Relaxed structures: NaTaO3

In NaTaO3, every O atom was replaced by S or Se. Each began in the structure of NaTaO3, and the atoms and the lattice relaxed within its symmetry.

NaTaSe3 (R3c), unstable to distortion according to a learned potential, relaxed in LDA (SIESTA):
{"group": "R3c", "cell": {"a": 6.871, "c": 16.992}, "sites": [["Na", "6a", 0, 0, 0.2275], ["Se", "18b", 0.0031, 0.3973, 0.262], ["Ta", "6a", 0, 0, 0.4984]]}
